Y4SiPTeSe (Imma)

This crystal was modelled from Y4SiPSe2 (P2/m) by replacing 50% of the Se by Te in an ordered pattern, then rearranging the P and Te atoms into a pattern of space group C2/m.

We optimised the atoms and lattice with plane-wave r2SCAN in our DFT code, keeping the symmetry. For comparison we relaxed it with PBEsol (our DFT code) and the machine-learned potential SevenNet-0.

Computing times, on virtual CPUs of a shared AMD EPYC server
Method | k-points | One run
r2SCAN (our DFT code) | 5×5×5 | 1.8 min on 1 CPU
r2SCAN (VASP) | 5×5×5 | not given
PBEsol (our DFT code) | 5×5×5 | 82 s on 1 CPU
TASK (VASP) | 5×5×5 | not given
r2SCAN+SOC (our DFT code) | 5×5×5 | 86 s on 4 CPUs
HSE06 (our DFT code) | 5×5×5 | 61 s on 12 CPUs
SevenNet-0 | n/a | under 1 s on 1 CPU
One run is the wall time to compute the 16-atom cell from scratch, at fixed geometry with those k-points, plus any analysis of its bands, orbitals and charges, which differs between methods.

The formation energy's elemental references include orthorhombic P. The density of states is a broadened average over interpolated bands, and can be 20% or more from the value at the Fermi level itself.

data_Y4SiPTeSe
_symmetry_space_group_name_H-M 'Imma'
_symmetry_Int_Tables_number 74
_cell_length_a 8.312
_cell_length_b 11.788
_cell_length_c 8.347
_cell_angle_alpha 90
_cell_angle_beta 90
_cell_angle_gamma 90
loop_
_atom_site_label
_atom_site_fract_x
_atom_site_fract_y
_atom_site_fract_z
Si1 0.25 0.25 0.75
P1 0 0 0.5
Te1 0 0 0
Se1 0.25 0.25 0.25
Y1 0.25 0.0077 0.75
Y2 0 0.25 0.5099
Y3 0 0.75 0.0145

At 0 K, PBEsol finds no imaginary vibration at the zone centre. In r2SCAN another ordering, of space group P2/m, lies 75 meV/atom lower.

Property | r2SCAN | PBEsol | SevenNet-0
Formation energy (eV/atom) | −1.611 | −1.434 | −1.392
Volume per atom (Å³) | 25.56 | 24.50 | 25.71
Bulk modulus (GPa) | n/a | 77 | 67
Density of states within 0.4 eV of E_F (states/eV per atom) | 0.24 | 0.26 | n/a
Shear modulus (GPa) | n/a | 48 | 31
Debye temperature from elasticity (K) | n/a | 344 | 278

It has no band gap in r2SCAN, and the states at the Fermi level are mainly Y d. It has none in HSE06 either.